Relaxed structures from a DFT study of Ag on Si's site in Si (Fd-3m)

They can include metastable forms and reference structures, such as a clean host or a free molecule. Learned potentials proposed many of the starting structures, and made any amorphous part.

A periodic cell (AgSi127, atomic moments summing to 0.4 μB), relaxed in r2SCAN:
128
Lattice="10.8887 -10.8887 0 10.8887 0 10.8887 0 -10.8887 10.8887" pbc="T T T"
Si 7.505 -6.144 2.035
Si 4.747 -3.382 2.035
Si 10.191 -8.869 2.114
Si 2.045 -0.673 2.114
Si 11.547 -12.928 3.4
Si 8.832 -10.236 3.41
Si 6.128 -7.489 3.392
Si 3.4 -4.758 3.391
Si 10.2 -11.577 4.782
Si 7.48 -8.85 4.759
Si 12.939 -8.841 4.78
Si 4.763 -6.124 4.752
Si 10.213 -6.127 4.751
Si 2.039 -3.403 4.755
Si 7.49 -3.402 4.752
Si 4.769 -0.676 4.756
Si 11.574 -15.647 6.117
Si 8.842 -12.938 6.139
Si 14.292 -12.929 6.106
Si 6.131 -10.206 6.116
Si 11.569 -10.209 6.125
Si 3.405 -7.484 6.117
Si 8.849 -7.487 6.107
Si 6.126 -4.763 6.108
Si 10.213 -14.298 7.486
Si 7.482 -11.566 7.485
Si 12.935 -11.572 7.478
Si 4.782 -8.842 7.465
Si 10.206 -8.843 7.478
Si 15.658 -8.848 7.485
Si 2.046 -6.115 7.471
Si 7.489 -6.125 7.474
Si 12.929 -6.117 7.487
Si 4.763 -3.402 7.473
Si 10.205 -3.405 7.478
Si 7.476 -0.685 7.471
Si 11.611 -18.372 8.844
Si 14.297 -15.651 8.84
Si 6.124 -12.926 8.85
Si 11.572 -12.929 8.842
Si 17.012 -12.935 8.84
Si 3.421 -10.169 8.832
Si 8.85 -10.206 8.842
Si 14.291 -10.209 8.842
Si 6.129 -7.481 8.839
Si 11.569 -7.486 8.842
Si 8.844 -4.764 8.841
Si 8.854 -15.659 8.851
Si 10.236 -17.02 10.198
Si 7.494 -14.287 10.204
Si 12.935 -14.289 10.201
Si 10.21 -11.568 10.203
Si 15.65 -11.573 10.2
Si 4.766 -11.542 10.195
Si 18.372 -8.868 10.198
Si 2.154 -8.758 10.198
Si 7.491 -8.842 10.201
Si 12.931 -8.847 10.203
Si 4.795 -6.096 10.202
Si 10.206 -6.125 10.201
Si 15.648 -6.127 10.205
Si 7.458 -3.43 10.203
Si 12.909 -3.397 10.202
Si 10.093 -0.771 10.213
Ag 11.576 -21.09 11.438
Si 8.889 -18.42 11.535
Si 14.35 -18.322 11.549
Si 3.364 -12.883 11.535
Si 6.126 -15.652 11.551
Si 11.578 -15.65 11.568
Si 17.015 -15.652 11.559
Si 19.676 -12.985 11.562
Si 8.852 -12.928 11.57
Si 14.293 -12.932 11.569
Si 6.131 -10.2 11.568
Si 11.57 -10.208 11.567
Si 17.008 -10.216 11.569
Si 8.848 -7.483 11.569
Si 14.289 -7.487 11.57
Si 11.562 -4.767 11.569
Si 12.948 -17.01 12.917
Si 10.215 -14.29 12.924
Si 15.655 -14.297 12.925
Si 7.49 -11.563 12.925
Si 12.931 -11.569 12.928
Si 18.358 -11.587 12.926
Si 15.651 -8.85 12.926
Si 4.777 -8.827 12.92
Si 10.21 -8.846 12.928
Si 7.485 -6.119 12.925
Si 12.927 -6.124 12.925
Si 10.194 -3.409 12.923
Si 14.3 -21.068 14.289
Si 11.594 -18.386 14.278
Si 17.024 -18.37 14.297
Si 8.853 -15.657 14.278
Si 19.736 -15.659 14.297
Si 14.292 -15.649 14.295
Si 6.124 -12.925 14.28
Si 11.572 -12.93 14.291
Si 17.001 -12.935 14.299
Si 8.849 -10.206 14.292
Si 14.292 -10.209 14.292
Si 11.569 -7.484 14.292
Si 10.213 -11.565 15.649
Si 12.929 -8.848 15.649
Si 15.655 -17.012 15.655
Si 12.933 -14.287 15.657
Si 18.374 -14.292 15.654
Si 15.648 -11.569 15.66
Si 7.493 -8.845 15.658
Si 10.21 -6.128 15.659
Si 17.011 -21.096 17.006
Si 14.297 -18.367 17.025
Si 19.748 -18.384 17.03
Si 11.57 -15.656 17.007
Si 17.015 -15.652 17.018
Si 8.848 -12.929 17.005
Si 14.281 -12.921 17.03
Si 11.571 -10.207 17.017
Si 18.379 -17.016 18.377
Si 15.652 -14.287 18.377
Si 12.924 -11.551 18.398
Si 10.225 -8.856 18.399
Si 19.728 -21.123 19.728
Si 17.016 -18.376 19.738
Si 14.288 -15.645 19.739
Si 11.543 -12.922 19.742

A periodic cell (AgSi127, charge -1), relaxed in r2SCAN:
128
Lattice="10.8887 -10.8887 0 10.8887 0 10.8887 0 -10.8887 10.8887" pbc="T T T"
Si 7.485 -6.131 2.029
Si 4.774 -3.403 2.035
Si 10.155 -8.868 2.074
Si 2.106 -0.663 2.124
Si 11.609 -12.913 3.416
Si 8.832 -10.212 3.427
Si 6.131 -7.489 3.401
Si 3.405 -4.752 3.404
Si 10.217 -11.572 4.768
Si 7.481 -8.85 4.776
Si 12.938 -8.855 4.768
Si 4.765 -6.123 4.757
Si 10.22 -6.141 4.761
Si 2.037 -3.402 4.775
Si 7.494 -3.412 4.755
Si 4.788 -0.678 4.791
Si 11.574 -15.651 6.123
Si 8.855 -12.928 6.133
Si 14.297 -12.932 6.131
Si 6.129 -10.214 6.12
Si 11.572 -10.208 6.134
Si 3.406 -7.485 6.123
Si 8.851 -7.488 6.127
Si 6.128 -4.765 6.124
Si 10.21 -14.299 7.493
Si 7.487 -11.57 7.492
Si 12.933 -11.572 7.493
Si 4.782 -8.85 7.467
Si 10.211 -8.845 7.494
Si 15.651 -8.843 7.489
Si 2.032 -6.123 7.473
Si 7.492 -6.121 7.488
Si 12.93 -6.11 7.497
Si 4.762 -3.41 7.492
Si 10.217 -3.393 7.485
Si 7.461 -0.676 7.457
Si 11.582 -18.387 8.83
Si 14.29 -15.67 8.845
Si 17.017 -12.93 8.842
Si 3.425 -10.206 8.819
Si 6.126 -7.486 8.843
Si 8.851 -4.75 8.845
Si 8.856 -15.667 8.858
Si 6.123 -12.926 8.859
Si 11.573 -12.937 8.853
Si 8.847 -10.206 8.853
Si 14.293 -10.208 8.852
Si 11.568 -7.477 8.854
Si 2.068 -8.854 10.126
Si 10.135 -0.623 10.12
Si 10.216 -17.044 10.211
Si 7.489 -14.297 10.21
Si 12.933 -14.305 10.209
Si 4.754 -11.567 10.218
Si 10.211 -11.571 10.21
Si 15.656 -11.573 10.209
Si 7.485 -8.843 10.211
Si 12.93 -8.844 10.21
Si 18.37 -8.844 10.202
Si 4.761 -6.138 10.213
Si 10.21 -6.109 10.212
Si 15.643 -6.109 10.21
Si 7.494 -3.389 10.212
Si 12.923 -3.353 10.229
Ag 11.593 -21.136 11.569
Si 8.85 -18.397 11.585
Si 14.271 -18.416 11.552
Si 6.129 -15.654 11.575
Si 11.57 -15.671 11.567
Si 17.014 -15.65 11.563
Si 3.405 -12.906 11.616
Si 8.85 -12.933 11.571
Si 14.294 -12.938 11.567
Si 19.755 -12.886 11.551
Si 6.123 -10.206 11.57
Si 11.57 -10.207 11.572
Si 17.015 -10.207 11.568
Si 8.846 -7.475 11.568
Si 14.289 -7.479 11.572
Si 11.569 -4.741 11.57
Si 12.924 -17.045 12.922
Si 10.213 -14.302 12.927
Si 15.651 -14.301 12.932
Si 7.486 -11.569 12.929
Si 12.933 -11.574 12.928
Si 18.375 -11.566 12.932
Si 4.757 -8.856 12.937
Si 10.207 -8.84 12.928
Si 15.652 -8.846 12.928
Si 7.49 -6.11 12.932
Si 12.929 -6.111 12.929
Si 10.227 -3.356 12.926
Si 14.334 -21.116 14.339
Si 11.561 -18.414 14.278
Si 17.011 -18.368 14.282
Si 8.854 -15.671 14.286
Si 14.285 -15.673 14.281
Si 19.746 -15.621 14.276
Si 6.128 -12.931 14.296
Si 11.57 -12.935 14.289
Si 17.014 -12.934 14.287
Si 8.848 -10.206 14.289
Si 14.291 -10.208 14.289
Si 11.57 -7.477 14.288
Si 12.934 -14.301 15.645
Si 10.207 -11.571 15.648
Si 15.654 -11.573 15.649
Si 7.482 -8.84 15.644
Si 12.931 -8.842 15.648
Si 10.206 -6.106 15.64
Si 15.653 -17.014 15.658
Si 18.377 -14.286 15.658
Si 17.015 -21.089 17.011
Si 14.284 -18.369 17.021
Si 19.736 -18.363 16.997
Si 11.568 -15.651 17.01
Si 17.013 -15.648 17.019
Si 8.845 -12.931 17.011
Si 14.288 -12.932 17.006
Si 11.568 -10.205 17.005
Si 18.376 -17.014 18.376
Si 15.65 -14.283 18.38
Si 12.934 -11.564 18.364
Si 10.201 -8.839 18.355
Si 19.689 -21.087 19.679
Si 17.005 -18.366 19.741
Si 11.555 -12.889 19.743
Si 14.275 -15.621 19.753

A periodic cell (Si128), relaxed in r2SCAN:
128
Lattice="10.8887 -10.8887 0 10.8887 0 10.8887 0 -10.8887 10.8887" pbc="T T T"
Si 10.208 -8.847 2.042
Si 7.486 -6.125 2.042
Si 4.764 -3.403 2.042
Si 2.042 -0.681 2.042
Si 11.569 -12.93 3.403
Si 8.847 -10.208 3.403
Si 6.125 -7.486 3.403
Si 3.402 -4.764 3.403
Si 10.208 -11.569 4.764
Si 7.486 -8.847 4.764
Si 12.93 -8.847 4.764
Si 4.764 -6.125 4.764
Si 10.208 -6.125 4.764
Si 2.042 -3.403 4.764
Si 7.486 -3.403 4.764
Si 4.764 -0.68 4.764
Si 11.569 -15.653 6.125
Si 8.847 -12.93 6.125
Si 14.292 -12.93 6.125
Si 6.125 -10.208 6.125
Si 11.569 -10.208 6.124
Si 3.402 -7.486 6.125
Si 8.847 -7.486 6.125
Si 6.125 -4.764 6.124
Si 10.208 -14.292 7.486
Si 7.486 -11.569 7.486
Si 12.931 -11.569 7.486
Si 4.764 -8.847 7.486
Si 10.208 -8.847 7.486
Si 15.652 -8.847 7.486
Si 2.042 -6.125 7.486
Si 7.486 -6.125 7.486
Si 12.93 -6.125 7.486
Si 4.764 -3.403 7.486
Si 10.208 -3.403 7.486
Si 7.486 -0.681 7.486
Si 11.569 -18.375 8.847
Si 8.847 -15.653 8.847
Si 14.291 -15.652 8.847
Si 6.125 -12.93 8.847
Si 11.569 -12.93 8.847
Si 17.013 -12.93 8.847
Si 3.402 -10.208 8.847
Si 8.847 -10.208 8.847
Si 14.291 -10.208 8.847
Si 6.125 -7.486 8.847
Si 11.569 -7.486 8.847
Si 8.847 -4.764 8.847
Si 10.208 -17.014 10.209
Si 7.486 -14.292 10.209
Si 12.931 -14.291 10.208
Si 4.764 -11.569 10.209
Si 10.209 -11.569 10.208
Si 15.652 -11.569 10.209
Si 2.042 -8.847 10.209
Si 7.486 -8.847 10.208
Si 12.93 -8.847 10.209
Si 18.375 -8.847 10.208
Si 4.764 -6.125 10.208
Si 10.208 -6.125 10.209
Si 15.653 -6.125 10.208
Si 7.486 -3.403 10.209
Si 12.931 -3.403 10.208
Si 10.209 -0.68 10.208
Si 11.569 -21.097 11.569
Si 8.847 -18.375 11.569
Si 14.291 -18.374 11.569
Si 6.125 -15.653 11.569
Si 11.569 -15.652 11.569
Si 17.013 -15.653 11.569
Si 3.402 -12.93 11.569
Si 8.847 -12.93 11.569
Si 14.291 -12.93 11.569
Si 19.736 -12.93 11.569
Si 6.125 -10.208 11.569
Si 11.569 -10.208 11.569
Si 17.013 -10.208 11.569
Si 8.847 -7.486 11.569
Si 14.291 -7.486 11.569
Si 11.569 -4.764 11.569
Si 12.931 -17.013 12.93
Si 10.208 -14.291 12.93
Si 15.652 -14.292 12.931
Si 7.486 -11.569 12.93
Si 12.93 -11.57 12.931
Si 18.375 -11.569 12.93
Si 4.764 -8.847 12.93
Si 10.208 -8.847 12.931
Si 15.653 -8.847 12.93
Si 7.486 -6.125 12.931
Si 12.931 -6.125 12.93
Si 10.208 -3.403 12.93
Si 14.291 -21.096 14.291
Si 11.569 -18.374 14.291
Si 17.013 -18.375 14.292
Si 8.847 -15.652 14.291
Si 14.291 -15.652 14.292
Si 19.736 -15.652 14.291
Si 6.125 -12.93 14.291
Si 11.569 -12.93 14.292
Si 17.014 -12.93 14.291
Si 8.847 -10.208 14.292
Si 14.291 -10.208 14.291
Si 11.569 -7.486 14.291
Si 15.653 -17.014 15.653
Si 12.93 -14.292 15.653
Si 18.375 -14.291 15.652
Si 10.208 -11.569 15.653
Si 15.653 -11.569 15.652
Si 7.486 -8.847 15.653
Si 12.931 -8.847 15.652
Si 10.208 -6.125 15.652
Si 17.013 -21.097 17.014
Si 14.291 -18.375 17.014
Si 19.736 -18.374 17.013
Si 11.569 -15.653 17.014
Si 17.014 -15.652 17.013
Si 8.847 -12.93 17.014
Si 14.291 -12.93 17.013
Si 11.569 -10.208 17.013
Si 18.375 -17.013 18.374
Si 15.653 -14.291 18.374
Si 12.931 -11.569 18.374
Si 10.208 -8.847 18.374
Si 19.736 -21.097 19.735
Si 17.014 -18.374 19.735
Si 14.291 -15.652 19.735
Si 11.57 -12.93 19.735

A periodic cell (AgSi127, charge +1), relaxed in r2SCAN:
128
Lattice="10.8887 -10.8887 0 10.8887 0 10.8887 0 -10.8887 10.8887" pbc="T T T"
Si 7.473 -6.112 2.043
Si 4.772 -3.408 2.044
Si 10.139 -8.779 2.109
Si 2.114 -0.742 2.089
Si 11.557 -12.93 3.396
Si 8.834 -10.217 3.408
Si 6.121 -7.489 3.394
Si 3.397 -4.764 3.393
Si 10.209 -11.565 4.763
Si 7.477 -8.837 4.769
Si 12.928 -8.846 4.764
Si 4.764 -6.122 4.759
Si 10.199 -6.115 4.769
Si 2.049 -3.403 4.761
Si 7.485 -3.402 4.759
Si 4.768 -0.686 4.763
Si 11.564 -15.649 6.119
Si 8.848 -12.933 6.12
Si 14.287 -12.924 6.122
Si 6.126 -10.217 6.12
Si 11.569 -10.207 6.123
Si 3.401 -7.487 6.121
Si 8.85 -7.488 6.124
Si 6.124 -4.762 6.121
Si 10.211 -14.288 7.484
Si 7.492 -11.568 7.482
Si 12.928 -11.566 7.486
Si 4.777 -8.837 7.472
Si 10.21 -8.848 7.485
Si 15.65 -8.848 7.484
Si 2.049 -6.115 7.475
Si 7.486 -6.122 7.481
Si 12.93 -6.129 7.483
Si 4.763 -3.401 7.481
Si 10.199 -3.413 7.472
Si 7.476 -0.686 7.474
Si 11.566 -18.372 8.844
Si 8.852 -15.653 8.845
Si 14.288 -15.648 8.846
Si 6.132 -12.932 8.842
Si 11.571 -12.93 8.845
Si 17.009 -12.924 8.845
Si 3.419 -10.221 8.834
Si 8.85 -10.208 8.844
Si 14.291 -10.209 8.845
Si 6.131 -7.488 8.846
Si 11.57 -7.487 8.845
Si 8.851 -4.767 8.846
Si 2.132 -8.78 10.141
Si 10.138 -0.762 10.138
Si 10.214 -17.009 10.211
Si 7.493 -14.289 10.204
Si 12.931 -14.286 10.208
Si 4.781 -11.565 10.206
Si 10.212 -11.566 10.204
Si 15.646 -11.569 10.209
Si 18.369 -8.851 10.21
Si 7.495 -8.845 10.206
Si 12.928 -8.85 10.205
Si 4.778 -6.111 10.191
Si 10.208 -6.131 10.206
Si 15.651 -6.129 10.205
Si 7.473 -3.413 10.191
Si 12.928 -3.413 10.206
Ag 11.554 -21.081 11.547
Si 3.415 -12.938 11.548
Si 8.837 -18.364 11.562
Si 14.31 -18.359 11.58
Si 17.014 -15.651 11.579
Si 6.123 -15.649 11.555
Si 11.573 -15.647 11.568
Si 8.852 -12.927 11.564
Si 14.292 -12.93 11.572
Si 19.721 -12.945 11.578
Si 6.136 -10.204 11.566
Si 11.57 -10.208 11.569
Si 17.008 -10.21 11.567
Si 8.848 -7.485 11.572
Si 14.289 -7.489 11.565
Si 11.567 -4.771 11.566
Si 12.932 -17.005 12.926
Si 10.213 -14.285 12.926
Si 15.652 -14.29 12.931
Si 7.496 -11.565 12.926
Si 12.931 -11.567 12.929
Si 18.365 -11.569 12.926
Si 4.779 -8.844 12.926
Si 10.21 -8.846 12.929
Si 15.646 -8.85 12.926
Si 7.489 -6.124 12.931
Si 12.927 -6.13 12.925
Si 10.208 -3.412 12.924
Si 14.299 -21.08 14.288
Si 11.578 -18.362 14.296
Si 17.02 -18.372 14.294
Si 14.294 -15.651 14.292
Si 19.736 -15.654 14.293
Si 8.851 -15.648 14.283
Si 6.128 -12.923 14.282
Si 11.573 -12.929 14.291
Si 17.013 -12.933 14.292
Si 8.85 -10.205 14.292
Si 14.291 -10.209 14.291
Si 11.569 -7.486 14.292
Si 15.656 -17.012 15.65
Si 12.934 -14.289 15.65
Si 10.212 -11.567 15.648
Si 15.652 -11.571 15.65
Si 12.93 -8.848 15.649
Si 18.375 -14.293 15.65
Si 7.491 -8.845 15.653
Si 10.209 -6.126 15.652
Si 17.012 -21.088 17.008
Si 14.295 -18.372 17.009
Si 19.738 -18.373 17.016
Si 11.579 -15.651 17.009
Si 17.016 -15.654 17.014
Si 8.849 -12.925 17.009
Si 14.296 -12.933 17.013
Si 11.57 -10.208 17.011
Si 18.377 -17.014 18.377
Si 15.656 -14.292 18.375
Si 12.931 -11.568 18.365
Si 10.213 -8.85 18.371
Si 19.73 -21.09 19.729
Si 17.014 -18.377 19.733
Si 14.294 -15.656 19.731
Si 11.581 -12.942 19.723

A periodic cell (AgSi127, charge -2, atomic moments summing to 0.5 μB), relaxed in r2SCAN:
128
Lattice="10.8887 -10.8887 0 10.8887 0 10.8887 0 -10.8887 10.8887" pbc="T T T"
Si 10.195 -8.831 2.03
Si 7.484 -6.122 2.02
Si 4.769 -3.407 2.028
Si 2.061 -0.698 2.09
Si 11.612 -12.935 3.413
Si 8.868 -10.194 3.385
Si 6.139 -7.486 3.396
Si 3.407 -4.757 3.403
Si 12.936 -8.856 4.75
Si 10.218 -11.574 4.75
Si 7.496 -8.863 4.755
Si 4.766 -6.131 4.756
Si 10.225 -6.133 4.756
Si 2.031 -3.41 4.772
Si 7.493 -3.405 4.756
Si 4.773 -0.669 4.772
Si 11.576 -15.649 6.119
Si 8.851 -12.922 6.122
Si 14.295 -12.932 6.118
Si 6.127 -10.202 6.118
Si 11.569 -10.207 6.119
Si 3.404 -7.483 6.126
Si 8.849 -7.487 6.112
Si 6.125 -4.763 6.119
Si 10.207 -14.294 7.483
Si 7.479 -11.57 7.488
Si 12.932 -11.57 7.482
Si 4.765 -8.858 7.481
Si 10.208 -8.846 7.484
Si 15.655 -8.845 7.485
Si 2.029 -6.112 7.468
Si 7.49 -6.127 7.48
Si 12.932 -6.117 7.488
Si 4.763 -3.401 7.487
Si 10.221 -3.404 7.481
Si 7.473 -0.667 7.468
Si 11.593 -18.361 8.823
Si 14.294 -15.661 8.839
Si 11.573 -12.934 8.845
Si 17.023 -12.931 8.839
Si 8.843 -10.204 8.847
Si 14.295 -10.211 8.846
Si 6.119 -7.481 8.838
Si 11.566 -7.48 8.846
Si 8.844 -4.755 8.839
Si 8.85 -15.653 8.853
Si 6.108 -12.916 8.86
Si 3.385 -10.177 8.854
Si 10.212 -17.03 10.202
Si 7.478 -14.29 10.208
Si 12.933 -14.3 10.206
Si 4.728 -11.562 10.222
Si 10.207 -11.571 10.205
Si 15.661 -11.572 10.207
Si 18.392 -8.85 10.203
Si 2.034 -8.8 10.168
Si 7.477 -8.843 10.207
Si 12.932 -8.844 10.205
Si 4.767 -6.123 10.217
Si 10.206 -6.114 10.208
Si 15.652 -6.116 10.208
Si 7.485 -3.404 10.217
Si 12.925 -3.366 10.221
Si 10.163 -0.672 10.169
Si 14.283 -18.381 11.537
Si 19.743 -12.921 11.537
Ag 11.599 -21.126 11.555
Si 8.85 -18.376 11.585
Si 6.125 -15.651 11.577
Si 11.569 -15.664 11.564
Si 17.013 -15.651 11.56
Si 3.396 -12.922 11.621
Si 8.845 -12.931 11.57
Si 14.295 -12.934 11.564
Si 6.112 -10.205 11.566
Si 11.569 -10.207 11.565
Si 17.025 -10.207 11.564
Si 8.842 -7.48 11.564
Si 14.292 -7.482 11.57
Si 11.567 -4.748 11.567
Si 12.932 -17.029 12.924
Si 10.21 -14.298 12.926
Si 15.657 -14.294 12.932
Si 7.478 -11.567 12.928
Si 12.933 -11.571 12.926
Si 18.391 -11.569 12.924
Si 4.737 -8.856 12.929
Si 10.206 -8.842 12.927
Si 15.659 -8.848 12.926
Si 7.481 -6.119 12.932
Si 12.929 -6.115 12.928
Si 10.217 -3.374 12.929
Si 14.298 -21.138 14.301
Si 11.556 -18.394 14.274
Si 17.002 -18.381 14.279
Si 8.85 -15.666 14.285
Si 14.287 -15.657 14.284
Si 19.743 -15.64 14.279
Si 6.12 -12.933 14.292
Si 11.568 -12.931 14.288
Si 17.02 -12.925 14.285
Si 8.845 -10.208 14.287
Si 14.293 -10.206 14.288
Si 11.57 -7.481 14.288
Si 7.478 -8.846 15.649
Si 10.207 -6.116 15.65
Si 15.653 -17.014 15.653
Si 12.932 -14.293 15.652
Si 18.376 -14.29 15.654
Si 10.207 -11.568 15.652
Si 15.655 -11.57 15.652
Si 12.93 -8.846 15.653
Si 17.011 -21.102 17.008
Si 14.285 -18.377 17.01
Si 19.739 -18.378 17.006
Si 11.565 -15.653 17.007
Si 17.013 -15.651 17.017
Si 8.845 -12.931 17.015
Si 14.283 -12.921 17.017
Si 11.567 -10.206 17.015
Si 18.379 -17.016 18.376
Si 15.648 -14.285 18.378
Si 12.923 -11.562 18.389
Si 10.206 -8.845 18.38
Si 19.723 -21.12 19.712
Si 17.017 -18.376 19.742
Si 14.279 -15.634 19.748
Si 11.538 -12.912 19.743

A periodic cell (AgSi127, atomic moments summing to 0.5 μB), relaxed in r2SCAN:
128
Lattice="10.8887 -10.8887 0 10.8887 0 10.8887 0 -10.8887 10.8887" pbc="T T T"
Si 7.478 -6.117 2.037
Si 4.775 -3.413 2.039
Si 10.156 -8.795 2.063
Si 2.109 -0.74 2.088
Si 11.573 -12.938 3.399
Si 8.849 -10.215 3.389
Si 6.126 -7.489 3.396
Si 3.403 -4.765 3.398
Si 10.214 -11.567 4.753
Si 12.93 -8.852 4.754
Si 7.487 -8.846 4.758
Si 4.765 -6.126 4.76
Si 10.21 -6.126 4.758
Si 2.042 -3.407 4.763
Si 7.489 -3.403 4.76
Si 4.771 -0.678 4.765
Si 11.569 -15.65 6.12
Si 8.85 -12.926 6.117
Si 14.29 -12.928 6.118
Si 6.127 -10.21 6.119
Si 11.57 -10.209 6.119
Si 3.403 -7.487 6.124
Si 8.853 -7.491 6.116
Si 6.127 -4.765 6.122
Si 10.21 -14.288 7.479
Si 7.489 -11.567 7.48
Si 12.931 -11.568 7.482
Si 4.772 -8.844 7.479
Si 10.211 -8.849 7.482
Si 15.649 -8.847 7.48
Si 2.042 -6.115 7.475
Si 7.491 -6.128 7.478
Si 12.928 -6.125 7.481
Si 4.762 -3.401 7.479
Si 10.207 -3.408 7.48
Si 7.476 -0.679 7.475
Si 11.579 -18.368 8.843
Si 14.293 -15.652 8.843
Si 8.85 -15.649 8.842
Si 6.126 -12.925 8.844
Si 11.572 -12.93 8.843
Si 17.014 -12.931 8.842
Si 8.848 -10.207 8.844
Si 14.292 -10.209 8.844
Si 6.129 -7.486 8.844
Si 11.569 -7.486 8.844
Si 8.848 -4.766 8.844
Si 3.402 -10.202 8.852
Si 10.213 -17.009 10.203
Si 7.489 -14.287 10.203
Si 12.933 -14.29 10.205
Si 4.765 -11.563 10.208
Si 10.211 -11.567 10.203
Si 15.652 -11.571 10.204
Si 2.104 -8.772 10.176
Si 7.489 -8.845 10.206
Si 12.929 -8.848 10.204
Si 18.37 -8.85 10.202
Si 4.782 -6.11 10.199
Si 10.209 -6.125 10.206
Si 15.649 -6.125 10.204
Si 7.473 -3.418 10.198
Si 12.926 -3.401 10.208
Si 10.131 -0.738 10.174
Ag 11.579 -21.107 11.545
Si 8.837 -18.364 11.558
Si 14.317 -18.351 11.565
Si 6.128 -15.653 11.559
Si 11.572 -15.651 11.566
Si 17.014 -15.651 11.569
Si 19.712 -12.953 11.565
Si 3.42 -12.944 11.565
Si 8.851 -12.928 11.566
Si 14.294 -12.932 11.568
Si 6.129 -10.205 11.567
Si 11.57 -10.208 11.569
Si 17.012 -10.21 11.565
Si 8.847 -7.484 11.568
Si 14.29 -7.488 11.567
Si 11.568 -4.765 11.567
Si 12.938 -17.007 12.923
Si 10.212 -14.288 12.926
Si 15.655 -14.292 12.929
Si 7.491 -11.566 12.927
Si 12.932 -11.57 12.928
Si 18.37 -11.574 12.923
Si 15.651 -8.85 12.926
Si 4.768 -8.843 12.924
Si 10.209 -8.845 12.928
Si 7.486 -6.122 12.928
Si 12.929 -6.127 12.927
Si 10.206 -3.403 12.924
Si 14.305 -21.097 14.29
Si 11.578 -18.376 14.276
Si 17.017 -18.373 14.29
Si 8.851 -15.654 14.284
Si 19.737 -15.652 14.29
Si 14.292 -15.648 14.291
Si 6.128 -12.928 14.286
Si 11.571 -12.929 14.291
Si 17.011 -12.929 14.291
Si 8.849 -10.206 14.291
Si 14.292 -10.209 14.291
Si 11.569 -7.485 14.291
Si 15.653 -17.012 15.649
Si 18.375 -14.289 15.649
Si 12.933 -14.288 15.653
Si 10.21 -11.568 15.651
Si 15.651 -11.57 15.654
Si 7.489 -8.844 15.652
Si 12.931 -8.847 15.651
Si 10.208 -6.124 15.653
Si 17.014 -21.093 17.009
Si 14.289 -18.375 17.006
Si 19.74 -18.376 17.018
Si 11.573 -15.652 17.007
Si 17.013 -15.65 17.012
Si 8.849 -12.928 17.013
Si 14.287 -12.924 17.02
Si 11.569 -10.207 17.014
Si 18.375 -17.012 18.373
Si 15.652 -14.287 18.374
Si 12.925 -11.561 18.382
Si 10.213 -8.85 18.381
Si 19.728 -21.104 19.729
Si 17.011 -18.374 19.731
Si 14.288 -15.65 19.732
Si 11.564 -12.926 19.741

A periodic cell (Si54), relaxed in HSE06:
{"group": "Imma", "cell": {"a": 3.85, "b": 3.85, "c": 5.444}, "sites": [["Si", "4e", 0, 0.25, 0.3744]]}

A periodic cell (AgSi53, charge +1), relaxed in HSE06:
54
Lattice="8.1665 -8.1665 0 8.1665 0 8.1665 0 -8.1665 8.1665" pbc="T T T"
Si 7.406 -6.07 2.074
Si 4.766 -3.399 2.051
Si 2.109 -0.748 2.074
Si 8.818 -10.214 3.373
Si 6.11 -7.515 3.377
Si 3.399 -4.768 3.388
Si 7.492 -8.84 4.744
Si 4.775 -6.112 4.743
Si 10.203 -6.13 4.746
Si 2.054 -3.397 4.746
Si 4.758 -0.693 4.749
Si 7.473 -3.403 4.753
Si 8.886 -12.922 6.15
Si 6.136 -10.2 6.108
Si 11.56 -10.201 6.115
Si 8.848 -7.486 6.111
Si 3.423 -7.443 6.143
Si 6.132 -4.771 6.116
Si 4.76 -3.406 7.446
Si 7.516 -11.538 7.465
Si 4.801 -8.817 7.463
Si 10.204 -8.842 7.47
Si 7.493 -6.128 7.469
Si 12.894 -6.144 7.47
Si 2.204 -5.981 7.53
Si 10.188 -3.433 7.472
Si 7.312 -0.836 7.549
Ag 8.847 -15.651 8.654
Si 6.115 -12.917 8.757
Si 3.419 -10.213 8.756
Si 11.648 -12.853 8.885
Si 14.199 -10.299 8.899
Si 8.856 -10.19 8.853
Si 6.146 -7.476 8.852
Si 11.548 -7.493 8.853
Si 8.84 -4.782 8.853
Si 10.23 -11.529 10.207
Si 12.884 -8.866 10.212
Si 7.502 -8.831 10.208
Si 4.807 -6.102 10.207
Si 10.196 -6.135 10.211
Si 7.469 -3.445 10.212
Si 11.58 -15.619 11.539
Si 8.88 -12.927 11.534
Si 14.312 -12.952 11.627
Si 6.135 -10.197 11.555
Si 11.546 -10.19 11.627
Si 8.848 -7.484 11.598
Si 12.932 -11.568 12.935
Si 10.195 -8.817 12.986
Si 7.512 -6.142 12.986
Si 14.281 -15.673 14.317
Si 11.56 -12.936 14.273
Si 8.83 -10.205 14.324
